Relaxed structures: Rb2SbSeCl5

Shear strain was applied to Rb2SbSeCl5 between [110] and [001]. The strain is the decrease of the right angle between them, in hundredths of a radian. Indices refer to the conventional cell of the ordered crystal (I4mm). Only the atoms relaxed in the strained cells.

Rb2SbSeCl5 (I4mm), relaxed in BEEF-vdW (VASP):
{"group": "I4mm", "cell": {"a": 7.434, "c": 10.678}, "sites": [["Cl", "2a", 0, 0, 0.4673], ["Cl", "8c", 0.2381, 0.2381, 0.2553], ["Rb", "4b", 0, 0.5, 0.0007], ["Sb", "2a", 0, 0, 0.2324], ["Se", "2a", 0, 0, 0.0003]]}

Rb2SbSeCl5 (I4mm), relaxed in TPSSh (VASP):
{"group": "I4mm", "cell": {"a": 7.396, "c": 10.87}, "sites": [["Cl", "2a", 0, 0, 0.4606], ["Cl", "8c", 0.235, 0.235, 0.2575], ["Rb", "4b", 0, 0.5, 0.4952], ["Sb", "2a", 0, 0, 0.2335], ["Se", "2a", 0, 0, 0.0082]]}

Rb2SbSeCl5 (I4mm), relaxed in LDA (SIESTA):
{"group": "I4mm", "cell": {"a": 6.996, "c": 9.576}, "sites": [["Cl", "2a", 0, 0, 0.4938], ["Cl", "8c", 0.2474, 0.2474, 0.7558], ["Rb", "4b", 0, 0.5, 0.0015], ["Sb", "2a", 0, 0, 0.2315], ["Se", "2a", 0, 0, 0.9712]]}

Rb2SbSeCl5 (I4mm), +1.12% shear strain between [110] and [001], relaxed in HSE06 (VASP):
{"group": "Cm", "cell": {"a": 10.318, "b": 10.318, "c": 7.41, "beta": 133.48}, "sites": [["Cl", "2a", 0.0214, 0, 0.5166], ["Cl", "2a", 0.4609, 0, 0.9235], ["Cl", "2a", 0.4921, 0, 0.5105], ["Cl", "4b", 0.257, 0.2368, 0.5136], ["Rb", "4b", 0.2465, 0.2508, 0.9935], ["Sb", "2a", 0.2336, 0, 0.467], ["Se", "2a", 0.0074, 0, 0.0132]]}

Rb2SbSeCl5 (I4mm), +1.12% shear strain between [110] and [001], relaxed in PBEsol (VASP):
{"group": "Cm", "cell": {"a": 10.128, "b": 10.128, "c": 7.192, "beta": 134.12}, "sites": [["Cl", "2a", 0.0149, 0, 0.5158], ["Cl", "2a", 0.4697, 0, 0.9426], ["Cl", "2a", 0.4992, 0, 0.5124], ["Cl", "4b", 0.2573, 0.243, 0.5141], ["Rb", "4b", 0.2479, 0.2511, 0.9962], ["Sb", "2a", 0.2323, 0, 0.4642], ["Se", "2a", 0.496, 0.5, 0.9893]]}

Rb2SbSeCl5 (I4mm), +1.12% shear strain between [110] and [001], relaxed in r2SCAN (VASP):
{"group": "Cm", "cell": {"a": 10.2, "b": 10.2, "c": 7.278, "beta": 133.84}, "sites": [["Cl", "2a", 0.016, 0, 0.5141], ["Cl", "2a", 0.466, 0, 0.9355], ["Cl", "2a", 0.4966, 0, 0.5113], ["Cl", "4b", 0.2566, 0.241, 0.5127], ["Rb", "4b", 0.2483, 0.2511, 0.9969], ["Sb", "2a", 0.2325, 0, 0.4648], ["Se", "2a", 0.0016, 0, 0.0002]]}

Rb2SbSeCl5 (I4mm), +1.12% shear strain between [110] and [001], relaxed in BEEF-vdW (VASP):
{"group": "Cm", "cell": {"a": 10.514, "b": 10.514, "c": 7.451, "beta": 134.23}, "sites": [["Cl", "2a", 0.0181, 0, 0.5125], ["Cl", "2a", 0.466, 0, 0.9346], ["Cl", "2a", 0.4923, 0, 0.5085], ["Cl", "4b", 0.2554, 0.2381, 0.5105], ["Rb", "4b", 0.2506, 0.2511, 0.0014], ["Sb", "2a", 0.2325, 0, 0.4647], ["Se", "2a", 0.0016, 0, 0.0007]]}

Rb2SbSeCl5 (I4mm), +1.12% shear strain between [110] and [001], relaxed in TPSSh (VASP):
{"group": "Cm", "cell": {"a": 10.459, "b": 10.458, "c": 7.504, "beta": 133.53}, "sites": [["Cl", "2a", 0.0239, 0, 0.5178], ["Cl", "2a", 0.4594, 0, 0.921], ["Cl", "2a", 0.4911, 0, 0.5122], ["Cl", "4b", 0.2577, 0.235, 0.515], ["Rb", "4b", 0.2448, 0.2505, 0.9901], ["Sb", "2a", 0.2337, 0, 0.4672], ["Se", "2a", 0.0093, 0, 0.0169]]}

Rb2SbSeCl5 (I4mm), +1.12% shear strain between [110] and [001], relaxed in LDA (SIESTA):
{"group": "Cm", "cell": {"a": 9.579, "b": 9.893, "c": 6.847, "beta": 133.74}, "sites": [["Cl", "2a", 0.0078, 0.5, 0.4904], ["Cl", "2a", 0.4761, 0.5, 0.4999], ["Cl", "2a", 0.4928, 0, 0.972], ["Cl", "4b", 0.2419, 0.2478, 0.9972], ["Rb", "4b", 0.2528, 0.2497, 0.5081], ["Sb", "2a", 0.2685, 0.5, 0.9993], ["Se", "2a", 0.0428, 0, 0.0278]]}

Rb2SbSeCl5 (I4mm), +2.25% shear strain between [110] and [001], relaxed in HSE06 (VASP):
{"group": "Cm", "cell": {"a": 10.318, "b": 10.318, "c": 7.368, "beta": 133.14}, "sites": [["Cl", "2a", 0.023, 0, 0.5195], ["Cl", "2a", 0.4598, 0, 0.9235], ["Cl", "2a", 0.4909, 0, 0.5081], ["Cl", "4b", 0.2574, 0.2369, 0.5138], ["Rb", "4b", 0.2459, 0.2516, 0.993], ["Sb", "2a", 0.2337, 0, 0.4671], ["Se", "2a", 0.0083, 0, 0.0133]]}

Rb2SbSeCl5 (I4mm), +2.25% shear strain between [110] and [001], relaxed in PBEsol (VASP):
{"group": "Cm", "cell": {"a": 10.129, "b": 10.128, "c": 7.151, "beta": 133.79}, "sites": [["Cl", "2a", 0.0156, 0, 0.5174], ["Cl", "2a", 0.468, 0, 0.9427], ["Cl", "2a", 0.4983, 0, 0.5108], ["Cl", "4b", 0.2576, 0.243, 0.5142], ["Rb", "4b", 0.2476, 0.2522, 0.9961], ["Sb", "2a", 0.2324, 0, 0.4643], ["Se", "2a", 0.4975, 0.5, 0.9893]]}

Rb2SbSeCl5 (I4mm), +2.25% shear strain between [110] and [001], relaxed in r2SCAN (VASP):
{"group": "Cm", "cell": {"a": 10.2, "b": 10.2, "c": 7.236, "beta": 133.51}, "sites": [["Cl", "2a", 0.0166, 0, 0.5153], ["Cl", "2a", 0.4643, 0, 0.9355], ["Cl", "2a", 0.496, 0, 0.51], ["Cl", "4b", 0.2568, 0.241, 0.5127], ["Rb", "4b", 0.2481, 0.2523, 0.9969], ["Sb", "2a", 0.2327, 0, 0.4648], ["Se", "2a", 0.0032, 0, 0.0002]]}

Rb2SbSeCl5 (I4mm), +2.25% shear strain between [110] and [001], relaxed in BEEF-vdW (VASP):
{"group": "Cm", "cell": {"a": 10.514, "b": 10.514, "c": 7.408, "beta": 133.9}, "sites": [["Cl", "2a", 0.019, 0, 0.5142], ["Cl", "2a", 0.4645, 0, 0.9347], ["Cl", "2a", 0.4916, 0, 0.5071], ["Cl", "4b", 0.2556, 0.2381, 0.5106], ["Rb", "4b", 0.2502, 0.2522, 0.0011], ["Sb", "2a", 0.2327, 0, 0.4649], ["Se", "2a", 0.0031, 0, 0.0008]]}

Rb2SbSeCl5 (I4mm), +2.25% shear strain between [110] and [001], relaxed in TPSSh (VASP):
{"group": "Cm", "cell": {"a": 10.459, "b": 10.458, "c": 7.461, "beta": 133.2}, "sites": [["Cl", "2a", 0.0253, 0, 0.5206], ["Cl", "2a", 0.4585, 0, 0.9209], ["Cl", "2a", 0.4895, 0, 0.509], ["Cl", "4b", 0.2579, 0.235, 0.5148], ["Rb", "4b", 0.2449, 0.251, 0.9906], ["Sb", "2a", 0.2337, 0, 0.4671], ["Se", "2a", 0.01, 0, 0.0167]]}

Rb2SbSeCl5 (I4mm), +2.25% shear strain between [110] and [001], relaxed in LDA (SIESTA):
{"group": "Cm", "cell": {"a": 9.579, "b": 9.893, "c": 6.808, "beta": 133.41}, "sites": [["Cl", "2a", 0.0092, 0.5, 0.4903], ["Cl", "2a", 0.4739, 0.5, 0.4995], ["Cl", "2a", 0.4936, 0, 0.9735], ["Cl", "4b", 0.2415, 0.2478, 0.9963], ["Rb", "4b", 0.2533, 0.2487, 0.509], ["Sb", "2a", 0.2684, 0.5, 0.9987], ["Se", "2a", 0.0429, 0, 0.0275]]}

Rb2SbSeCl5 (I4mm), +3.38% shear strain between [110] and [001], relaxed in HSE06 (VASP):
{"group": "Cm", "cell": {"a": 10.319, "b": 10.318, "c": 7.325, "beta": 132.81}, "sites": [["Cl", "2a", 0.0242, 0, 0.522], ["Cl", "2a", 0.4586, 0, 0.9236], ["Cl", "2a", 0.4897, 0, 0.5055], ["Cl", "4b", 0.2577, 0.2369, 0.5138], ["Rb", "4b", 0.2458, 0.2525, 0.993], ["Sb", "2a", 0.2338, 0, 0.467], ["Se", "2a", 0.0093, 0, 0.0133]]}

Rb2SbSeCl5 (I4mm), +3.38% shear strain between [110] and [001], relaxed in PBEsol (VASP):
{"group": "Cm", "cell": {"a": 10.13, "b": 10.128, "c": 7.11, "beta": 133.46}, "sites": [["Cl", "2a", 0.0163, 0, 0.5189], ["Cl", "2a", 0.4664, 0, 0.9428], ["Cl", "2a", 0.4975, 0, 0.5091], ["Cl", "4b", 0.2579, 0.243, 0.5143], ["Rb", "4b", 0.2474, 0.2532, 0.996], ["Sb", "2a", 0.2326, 0, 0.4643], ["Se", "2a", 0.499, 0.5, 0.9893]]}

Rb2SbSeCl5 (I4mm), +3.38% shear strain between [110] and [001], relaxed in r2SCAN (VASP):
{"group": "Cm", "cell": {"a": 10.201, "b": 10.2, "c": 7.195, "beta": 133.18}, "sites": [["Cl", "2a", 0.0171, 0, 0.5164], ["Cl", "2a", 0.4625, 0, 0.9356], ["Cl", "2a", 0.4953, 0, 0.5087], ["Cl", "4b", 0.257, 0.241, 0.5127], ["Rb", "4b", 0.248, 0.2534, 0.9969], ["Sb", "2a", 0.2328, 0, 0.4648], ["Se", "2a", 0.0048, 0, 0.0003]]}

Rb2SbSeCl5 (I4mm), +3.38% shear strain between [110] and [001], relaxed in BEEF-vdW (VASP):
{"group": "Cm", "cell": {"a": 10.515, "b": 10.514, "c": 7.366, "beta": 133.57}, "sites": [["Cl", "2a", 0.0198, 0, 0.5161], ["Cl", "2a", 0.4632, 0, 0.9347], ["Cl", "2a", 0.4906, 0, 0.5052], ["Cl", "4b", 0.2557, 0.2381, 0.5106], ["Rb", "4b", 0.2501, 0.2533, 0.001], ["Sb", "2a", 0.2328, 0, 0.4649], ["Se", "2a", 0.0044, 0, 0.0008]]}

Rb2SbSeCl5 (I4mm), +3.38% shear strain between [110] and [001], relaxed in TPSSh (VASP):
{"group": "Cm", "cell": {"a": 10.46, "b": 10.458, "c": 7.418, "beta": 132.86}, "sites": [["Cl", "2a", 0.0267, 0, 0.5234], ["Cl", "2a", 0.4574, 0, 0.9209], ["Cl", "2a", 0.4881, 0, 0.5062], ["Cl", "4b", 0.2581, 0.235, 0.5147], ["Rb", "4b", 0.2447, 0.2516, 0.9906], ["Sb", "2a", 0.2338, 0, 0.4671], ["Se", "2a", 0.0109, 0, 0.0167]]}

Rb2SbSeCl5 (I4mm), +3.38% shear strain between [110] and [001], relaxed in LDA (SIESTA):
{"group": "Cm", "cell": {"a": 9.58, "b": 9.893, "c": 6.769, "beta": 133.07}, "sites": [["Cl", "2a", 0.0111, 0.5, 0.49], ["Cl", "2a", 0.4712, 0.5, 0.4991], ["Cl", "2a", 0.4937, 0, 0.9737], ["Cl", "4b", 0.241, 0.2479, 0.9956], ["Rb", "4b", 0.2541, 0.2479, 0.5099], ["Sb", "2a", 0.2682, 0.5, 0.9981], ["Se", "2a", 0.0433, 0, 0.0282]]}
